Crystal record: SnPt2S6 (P-31m)

The starting structure is that of PtS2 (P-3m1), with 1/3 of the Pt replaced by Sn in one ordered arrangement.

Method
The geometry is from PBE+D3(BJ) (VASP, 450 eV cutoff) under symmetry constraints. Single-point runs followed with G0W0@PBE (VASP). Values from the machine-learned potential SevenNet-l3i5+D3(BJ) follow a separate relaxation.

Computing times, on virtual CPUs of a shared server
Method | k-points | One run
PBE+D3(BJ) (VASP) | 5×5×5 | not given
GLLB-SC (GPAW) | 5×5×5 | 1.8 min on 2 CPUs
HSE06@PBE (GPAW) | 3×3×3 | 2.4 min on 2 CPUs
G0W0@PBE (VASP) | 2×2×2 | not given
SevenNet-l3i5+D3(BJ) | n/a | under 1 s on 1 CPU
One run is the wall time to compute the 9-atom cell from scratch, at fixed geometry with those k-points, plus any analysis of its bands, orbitals and charges, which differs between methods.

The G0W0@PBE k-mesh misses a band edge, which was reached by a step of 0.28 eV along the PBE+D3(BJ) bands. Spin-orbit coupling is left out of the properties listed below, though the crystal holds Pt. The formation energy's elemental references include the S8 molecule. In PBE+D3(BJ), the conduction edge lies off the points of symmetry and was only roughly located, which at times puts the electron mass 10% or more off.

Properties
Property | Method and value
Band gap (eV) | PBE+D3(BJ) gives 0.92, G0W0@PBE gives 1.60
Formation energy (eV/atom) | PBE+D3(BJ) gives −0.493, SevenNet-l3i5+D3(BJ) gives −0.467
Volume per atom (Å³) | PBE+D3(BJ) gives 20.19, SevenNet-l3i5+D3(BJ) gives 19.71
Bulk modulus (GPa) | PBE+D3(BJ) gives 41, SevenNet-l3i5+D3(BJ) gives 42
Harmonic-mean electron mass (m_e) | PBE+D3(BJ) gives 0.741
Harmonic-mean hole mass (m_e) | PBE+D3(BJ) gives 0.74

In PBE+D3(BJ) the gap is indirect; the valence edge is mainly S p; the conduction edge is mainly Pt d and S p.

Stability
At 0 K, PBE+D3(BJ) finds no imaginary vibration at the zone centre.

Structure
The crystal is trigonal, P-31m (No. 162), with a = 6.205 Å, c = 5.448 Å. Its sites are S 6k (0, 0.6460, 0.240); Sn 1a (0, 0, 0); Pt 2c (1/3, 2/3, 0). Sn has 6 S at 2.56 Å; Pt has 6 S at 2.40 Å.